Relaxed structures: In2Ga2S3Se3

One point defect at a time was put into In2Ga2S3Se3: In vacancy (5-fold site); S interstitial; Ga interstitial. The perfect cell has 30 atoms. Its lattice was held, and the atoms relaxed.

In2Ga2S3Se3 (Cm), relaxed in r2SCAN+D3(BJ):
{"group": "Cm", "cell": {"a": 6.594, "b": 3.771, "c": 18.733, "beta": 96.45}, "sites": [["Ga", "2a", 0.1933, 0, 0.616], ["Ga", "2a", 0.2806, 0.5, 0.4061], ["In", "2a", 0.118, 0.5, 0.8976], ["In", "2a", 0.3704, 0, 0.0921], ["S", "2a", 0.0419, 0.5, 0.6661], ["S", "2a", 0.2666, 0, 0.8313], ["S", "2a", 0.4342, 0.5, 0.9933], ["Se", "2a", 0.1462, 0, 0.4907], ["Se", "2a", 0.2216, 0.5, 0.1672], ["Se", "2a", 0.4271, 0, 0.3397]]}

In2Ga2S3Se3 (Cm), relaxed in rVV10:
{"group": "Cm", "cell": {"a": 6.748, "b": 3.854, "c": 18.8, "beta": 96.8}, "sites": [["Ga", "2a", 0.1963, 0, 0.618], ["Ga", "2a", 0.2774, 0.5, 0.4041], ["In", "2a", 0.1219, 0.5, 0.8953], ["In", "2a", 0.3708, 0, 0.094], ["S", "2a", 0.0459, 0.5, 0.6692], ["S", "2a", 0.2707, 0, 0.8287], ["S", "2a", 0.4264, 0.5, 0.994], ["Se", "2a", 0.1457, 0, 0.4902], ["Se", "2a", 0.2222, 0.5, 0.1705], ["Se", "2a", 0.4227, 0, 0.336]]}

A neutral In vacancy (5-fold site) in In2Ga2S3Se3 (Cm), 30-atom cell, relaxed in r2SCAN+D3(BJ):
29
Lattice="3.292 -5.656 -0.1809 -3.292 -5.656 0.1809 1.0787 0 -18.7018" pbc="T T T"
S 1.047 -7.565 -18.667
S 1.047 -3.747 -18.667
S -2.002 -5.656 -18.435
In 0.109 -9.406 -16.844
In 0.036 -5.656 -16.759
In 0.109 -1.906 -16.844
S 2.337 -5.656 -15.76
S -0.953 -7.572 -15.478
S -0.953 -3.74 -15.478
S 0.38 -9.43 -12.467
S 0.384 -5.656 -12.464
S 0.38 -1.882 -12.467
Ga 2.625 -5.656 -11.659
Ga -0.67 -7.544 -11.484
Ga -0.67 -3.768 -11.484
Se 2.81 -5.656 -9.324
Se -0.478 -7.547 -9.149
Se -0.478 -3.765 -9.149
Ga 1.845 -7.542 -7.69
Ga 1.845 -3.77 -7.69
Ga -1.45 -5.656 -7.554
Se 0.816 -9.436 -6.394
Se 0.795 -5.656 -6.404
Se 0.816 -1.876 -6.394
Se 2.084 -7.479 -3.364
Se 2.084 -3.833 -3.364
Se 0.999 -5.656 -2.288
In 0.975 -9.328 -1.527
In 0.975 -1.984 -1.527

A neutral In vacancy (5-fold site) in In2Ga2S3Se3 (Cm), 30-atom cell, relaxed in rVV10:
29
Lattice="3.3685 -5.7817 -0.1917 -3.3685 -5.7817 0.1917 1.1622 0 -18.7642" pbc="T T T"
S -1.974 -5.782 -18.486
In 0.157 -9.623 -16.886
In 0.157 -1.941 -16.886
In 0.077 -5.782 -16.777
S 2.43 -5.782 -15.786
S -0.931 -7.751 -15.5
S -0.931 -3.812 -15.5
S 0.405 -9.641 -12.561
S 0.409 -5.782 -12.55
S 0.405 -1.923 -12.561
Ga 2.707 -5.782 -11.737
Ga -0.67 -7.714 -11.552
Ga -0.67 -3.849 -11.552
Se 2.906 -5.782 -9.342
Se -0.455 -7.72 -9.159
Se -0.455 -3.843 -9.159
Ga 1.931 -7.712 -7.666
Ga 1.931 -3.851 -7.666
Ga -1.447 -5.782 -7.555
Se 0.846 -5.782 -6.359
Se 0.881 -9.65 -6.33
Se 0.881 -1.913 -6.33
Se 2.143 -7.601 -3.451
Se 2.143 -3.963 -3.451
Se 1.049 -5.782 -2.256
In 1.007 -9.538 -1.59
In 1.007 -2.026 -1.59
S -0.034 -7.726 -0.013
S -0.034 -3.837 -0.013

A neutral S interstitial in In2Ga2S3Se3 (Cm), 30-atom cell, relaxed in r2SCAN+D3(BJ):
31
Lattice="3.292 -5.656 -0.1809 -3.292 -5.656 0.1809 1.0787 0 -18.7018" pbc="T T T"
S 1.37 -7.669 -18.545
S 1.347 -3.913 -18.54
S -1.937 -5.78 -18.353
In 0.196 -9.397 -16.749
In 0.197 -5.616 -16.734
In 0.191 -1.849 -16.734
S 2.46 -5.638 -15.609
S -0.831 -7.531 -15.442
S -0.837 -3.755 -15.429
S 0.632 -9.665 -12.557
S 0.619 -5.915 -12.561
S 0.618 -2.108 -12.568
Ga 2.859 -5.886 -11.739
Ga -0.444 -7.808 -11.608
Ga -0.396 -4.015 -11.625
Se 2.791 -5.526 -9.442
Se -0.43 -7.445 -9.267
Se -0.532 -3.727 -9.291
Ga 1.496 -3.244 -8.05
Ga 1.691 -7.208 -7.746
Ga -1.582 -5.458 -7.615
Se 0.594 -1.587 -6.517
S 2.445 -4.379 -6.355
Se 1.293 -9.217 -6.341
Se 0.39 -5.892 -6.261
Se 1.992 -7.412 -3.193
Se 1.978 -3.631 -3.161
Se -1.314 -5.536 -3.009
In 0.955 -9.318 -1.733
In 0.942 -5.555 -1.733
In 0.942 -1.77 -1.713

A neutral S interstitial in In2Ga2S3Se3 (Cm), 30-atom cell, relaxed in rVV10:
31
Lattice="3.3685 -5.7817 -0.1917 -3.3685 -5.7817 0.1917 1.1622 0 -18.7642" pbc="T T T"
S 1.479 -7.893 -18.6
S 1.45 -4.055 -18.592
S -1.912 -5.954 -18.389
In 0.25 -9.589 -16.77
In 0.25 -5.72 -16.747
In 0.244 -1.869 -16.747
S 2.573 -5.753 -15.615
S -0.793 -7.693 -15.442
S -0.802 -3.829 -15.424
S 0.681 -9.886 -12.656
S 0.676 -6.049 -12.657
S 0.669 -2.154 -12.665
Ga 2.966 -6.02 -11.826
Ga -0.417 -7.984 -11.706
Ga -0.369 -4.108 -11.717
Se 2.891 -5.65 -9.467
Se -0.398 -7.607 -9.298
Se -0.522 -3.812 -9.323
Ga 1.569 -3.33 -8.1
Ga 1.762 -7.375 -7.737
Ga -1.582 -5.617 -7.623
Se 0.643 -1.672 -6.47
Se 1.362 -9.458 -6.3
S 2.556 -4.454 -6.333
Se 0.422 -6.057 -6.202
Se 2.019 -7.533 -3.267
Se 1.994 -3.662 -3.231
Se -1.369 -5.624 -3.067
In 0.956 -9.487 -1.784
In 0.946 -5.64 -1.778
In 0.943 -1.774 -1.743

A neutral Ga interstitial in In2Ga2S3Se3 (Cm), 30-atom cell, relaxed in r2SCAN+D3(BJ):
31
Lattice="3.292 -5.656 -0.1809 -3.292 -5.656 0.1809 1.0787 0 -18.7018" pbc="T T T"
S 1.168 -7.543 -18.587
S 1.168 -3.769 -18.587
S -2.102 -5.656 -18.402
In 0.212 -9.417 -16.732
In 0.212 -5.656 -16.729
In 0.212 -1.895 -16.732
S 2.468 -5.656 -15.614
S -0.824 -7.539 -15.42
S -0.824 -3.773 -15.42
S 0.463 -9.428 -12.481
S 0.465 -5.656 -12.482
S 0.463 -1.884 -12.481
Ga 2.702 -5.656 -11.712
Ga -0.588 -7.541 -11.51
Ga -0.588 -3.771 -11.51
Se 2.859 -5.656 -9.357
Se -0.436 -7.543 -9.161
Se -0.436 -3.769 -9.161
Ga 1.864 -7.513 -7.773
Ga 1.864 -3.799 -7.773
Ga -1.462 -5.656 -7.581
Se 0.819 -9.422 -6.397
Se 0.823 -5.656 -6.39
Se 0.819 -1.89 -6.397
Ga 3.136 -5.656 -4.792
Se 2.121 -7.56 -3.21
Se 2.121 -3.752 -3.21
Se -1.149 -5.656 -3.043
In 1.097 -9.46 -1.608
In 1.139 -5.656 -1.611
In 1.097 -1.852 -1.608

A neutral Ga interstitial in In2Ga2S3Se3 (Cm), 30-atom cell, relaxed in rVV10:
31
Lattice="3.3685 -5.7817 -0.1917 -3.3685 -5.7817 0.1917 1.1622 0 -18.7642" pbc="T T T"
S 1.253 -7.704 -18.598
S 1.253 -3.859 -18.598
S -2.104 -5.782 -18.412
In 0.276 -9.626 -16.715
In 0.29 -5.782 -16.71
In 0.276 -1.938 -16.715
S 2.593 -5.782 -15.586
S -0.782 -7.703 -15.392
S -0.782 -3.86 -15.392
S 0.509 -9.636 -12.614
S 0.507 -5.782 -12.615
S 0.509 -1.927 -12.614
Ga 2.8 -5.782 -11.843
Ga -0.566 -7.709 -11.628
Ga -0.566 -3.854 -11.628
Se 2.952 -5.782 -9.433
Se -0.42 -7.711 -9.227
Se -0.42 -3.853 -9.227
Ga 1.93 -7.675 -7.828
Ga 1.93 -3.888 -7.828
Ga -1.483 -5.782 -7.619
Se 0.866 -9.62 -6.406
Se 0.85 -5.782 -6.398
Se 0.866 -1.943 -6.406
Ga 3.216 -5.782 -4.822
Se 2.166 -7.74 -3.222
Se 2.166 -3.823 -3.222
Se -1.157 -5.782 -3.046
In 1.123 -9.678 -1.591
In 1.177 -5.782 -1.598
In 1.123 -1.885 -1.591
